Relaxed structures: GaAlP2

In GaAlP2, every P atom was replaced by N, As or Sb. Each began in the structure of GaAlP2, and the atoms and the lattice relaxed within its symmetry.

GaAlAs2 (P3m1), relaxed in LDA (CP2K):
{"group": "P3m1", "cell": {"a": 3.967, "c": 13.064}, "sites": [["Al", "1a", 0, 0, 0.2496], ["Al", "1c", "2/3", "1/3", 0.9995], ["As", "1a", 0, 0, 0.4369], ["As", "1a", 0, 0, 0.9373], ["As", "1c", "2/3", "1/3", 0.1868], ["As", "1c", "2/3", "1/3", 0.6873], ["Ga", "1a", 0, 0, 0.7502], ["Ga", "1c", "2/3", "1/3", 0.5004]]}

GaAlSb2 (P3m1), relaxed in LDA (CP2K):
{"group": "P3m1", "cell": {"a": 4.285, "c": 14.124}, "sites": [["Al", "1a", 0, 0, 0.2505], ["Al", "1c", "2/3", "1/3", 0.9992], ["Ga", "1a", 0, 0, 0.7494], ["Ga", "1c", "2/3", "1/3", 0.5008], ["Sb", "1a", 0, 0, 0.4381], ["Sb", "1a", 0, 0, 0.9359], ["Sb", "1c", "2/3", "1/3", 0.1869], ["Sb", "1c", "2/3", "1/3", 0.6871]]}

GaAlAs2 (P3m1), held on the lattice of GaAlP2, relaxed in PBE (VASP):
{"group": "P3m1", "cell": {"a": 3.884, "c": 12.776}, "sites": [["Al", "1a", 0, 0, 0.2494], ["Al", "1c", "2/3", "1/3", 0.9999], ["As", "1a", 0, 0, 0.4364], ["As", "1a", 0, 0, 0.9376], ["As", "1c", "2/3", "1/3", 0.1868], ["As", "1c", "2/3", "1/3", 0.6872], ["Ga", "1a", 0, 0, 0.7505], ["Ga", "1c", "2/3", "1/3", 0.5002]]}

GaAlAs2 (P3m1), held on the lattice of GaAlP2, relaxed in LDA (CP2K):
{"group": "P3m1", "cell": {"a": 3.818, "c": 12.584}, "sites": [["Al", "1a", 0, 0, 0.2497], ["Al", "1c", "2/3", "1/3", 0.9997], ["As", "1a", 0, 0, 0.4366], ["As", "1a", 0, 0, 0.9372], ["As", "1c", "2/3", "1/3", 0.1866], ["As", "1c", "2/3", "1/3", 0.6872], ["Ga", "1a", 0, 0, 0.7504], ["Ga", "1c", "2/3", "1/3", 0.5005]]}
